Relaxed structures: Pt3Pd5

One point defect at a time was put into Pt3Pd5: Pd vacancy (site 1 of 3); Pt-on-Pd antisite (site 1 of 3); Pt vacancy. The perfect cell has 32 atoms. Its lattice was held, and the atoms relaxed.

Pt3Pd5 (R-3m), relaxed in PBEsol:
{"group": "R-3m", "cell": {"a": 5.496, "c": 13.476}, "sites": [["Pd", "3a", 0, 0, 0], ["Pd", "3b", 0, 0, 0.5], ["Pd", "9d", 0, 0.5, 0.5], ["Pt", "9e", 0, 0.5, 0]]}

A neutral Pd vacancy (site 1 of 3) in Pt3Pd5 (R-3m), 32-atom cell, relaxed in r2SCAN:
{"group": "R-3m", "cell": {"a": 11.066, "c": 13.587}, "sites": [["Pd", "3b", 0, 0, 0.5], ["Pd", "9d", 0, 0.5, 0.5], ["Pd", "9e", 0, 0.5, 0], ["Pd", "18g", 0, 0.2516, 0.5], ["Pd", "18h", 0.0815, 0.163, 0.1627], ["Pt", "18f", 0, 0.2442, 0], ["Pt", "18h", 0.0842, 0.1684, 0.6682]]}

A neutral Pd vacancy (site 1 of 3) in Pt3Pd5 (R-3m), 32-atom cell, relaxed in PBEsol:
{"group": "R-3m", "cell": {"a": 10.992, "c": 13.476}, "sites": [["Pd", "3b", 0, 0, 0.5], ["Pd", "9d", 0, 0.5, 0.5], ["Pd", "9e", 0, 0.5, 0], ["Pd", "18g", 0, 0.2515, 0.5], ["Pd", "18h", 0.0816, 0.1631, 0.1629], ["Pt", "18f", 0, 0.2448, 0], ["Pt", "18h", 0.084, 0.168, 0.6681]]}

A neutral Pt-on-Pd antisite (site 1 of 3) in Pt3Pd5 (R-3m), 32-atom cell, relaxed in r2SCAN:
{"group": "R-3m", "cell": {"a": 11.066, "c": 13.587}, "sites": [["Pd", "3b", 0, 0, 0.5], ["Pd", "9d", 0, 0.5, 0.5], ["Pd", "9e", 0, 0.5, 0], ["Pd", "18g", 0, 0.2499, 0.5], ["Pd", "18h", 0.0833, 0.1667, 0.167], ["Pt", "3a", 0, 0, 0], ["Pt", "18f", 0, 0.2497, 0], ["Pt", "18h", 0.0833, 0.1665, 0.6664]]}

A neutral Pt-on-Pd antisite (site 1 of 3) in Pt3Pd5 (R-3m), 32-atom cell, relaxed in PBEsol:
{"group": "R-3m", "cell": {"a": 10.992, "c": 13.476}, "sites": [["Pd", "3b", 0, 0, 0.5], ["Pd", "9d", 0, 0.5, 0.5], ["Pd", "9e", 0, 0.5, 0], ["Pd", "18g", 0, 0.2499, 0.5], ["Pd", "18h", 0.0834, 0.1667, 0.1669], ["Pt", "3a", 0, 0, 0], ["Pt", "18f", 0, 0.2499, 0], ["Pt", "18h", 0.0833, 0.1665, 0.6664]]}

A neutral Pt vacancy in Pt3Pd5 (R-3m), 32-atom cell, relaxed in r2SCAN:
{"group": "C2/m", "cell": {"a": 11.085, "b": 11.066, "c": 7.832, "beta": 90.13}, "sites": [["Pd", "2a", 0, 0, 0], ["Pd", "2b", 0, 0.5, 0], ["Pd", "4f", 0.25, 0.25, 0.5], ["Pd", "4g", 0, 0.2501, 0], ["Pd", "4h", 0, 0.2589, 0.5], ["Pd", "4i", 0.2416, 0.5, 0.5017], ["Pd", "4i", 0.25, 0.5, 0.0011], ["Pd", "8j", 0.1219, 0.3777, 0.2538], ["Pd", "8j", 0.1251, 0.1258, 0.2531], ["Pt", "2c", 0, 0, 0.5], ["Pt", "4e", 0.25, 0.25, 0], ["Pt", "8j", 0.1239, 0.3769, 0.7493], ["Pt", "8j", 0.1262, 0.1258, 0.7453]]}

A neutral Pt vacancy in Pt3Pd5 (R-3m), 32-atom cell, relaxed in PBEsol:
{"group": "C2/m", "cell": {"a": 11.0, "b": 10.992, "c": 7.775, "beta": 90.06}, "sites": [["Pd", "2a", 0, 0, 0], ["Pd", "2b", 0, 0.5, 0], ["Pd", "4f", 0.25, 0.25, 0.5], ["Pd", "4g", 0, 0.2503, 0], ["Pd", "4h", 0, 0.2577, 0.5], ["Pd", "4i", 0.2427, 0.5, 0.5012], ["Pd", "4i", 0.2498, 0.5, 0.001], ["Pd", "8j", 0.1221, 0.3775, 0.2537], ["Pd", "8j", 0.1252, 0.1258, 0.2527], ["Pt", "2c", 0, 0, 0.5], ["Pt", "4e", 0.25, 0.25, 0], ["Pt", "8j", 0.1238, 0.3769, 0.7488], ["Pt", "8j", 0.1261, 0.1257, 0.7461]]}
